Trigonal HfTaNb2N4 from first principles

This crystal was modelled from TiTaNb2N4 (R-3m; itself made from NbN by substitution) by replacing Ti by Hf.

VASP relaxed the cell in PBEsol, with PBE PAW potentials (N, Nb_sv, Hf_pv, Ta_pv), a 520 eV cutoff, Gaussian smearing of 0.1 eV. A copy was also relaxed with the machine-learned potential MACE-MPA-0.

Computing times, on virtual CPUs of a shared server
Method | k-points | One run
PBEsol (VASP) | 13×13×13 | 2.1 min on 6 CPUs
LAK (VASP) | 13×13×13 | 5.2 min on 8 CPUs
MACE-MPA-0 | n/a | under 1 s on 1 CPU
One run is the wall time to compute the 8-atom cell from scratch, at fixed geometry with those k-points, plus any analysis of its bands, orbitals and charges, which differs between methods.

A machine-learned potential finds that this structure, once disturbed, distorts and gains at least 41 meV per atom. The density of states is a broadened average over interpolated bands, and can be 20% or more from the value at the Fermi level itself.

The crystal is trigonal (R-3m). Its primitive cell in POSCAR format:
HfTaNb2N4
1.0
-3.1169 0 0
1.5585 -2.6993 0
1.5585 0.8998 10.1782
N Hf Nb Ta
4 1 2 1
Direct
0.7455 0.8728 0.6183
0.2545 0.1272 0.3817
0.7503 0.3751 0.1254
0.2497 0.6249 0.8746
0 0 0
0.5019 0.751 0.2529
0.4981 0.249 0.7471
0 0.5 0.5

At 0 K, MACE-MPA-0 finds it unstable, with imaginary vibration at the zone centre (down to 38i cm⁻¹).

Method | Formation energy (eV/atom) | Volume per atom (Å³) | Bulk modulus (GPa) | Density of states at E_F (states/eV per atom)
PBEsol | −1.385 | 10.70 | n/a | 0.37
MACE-MPA-0 | −1.183 | 11.19 | 321 | n/a

It has no band gap in PBEsol.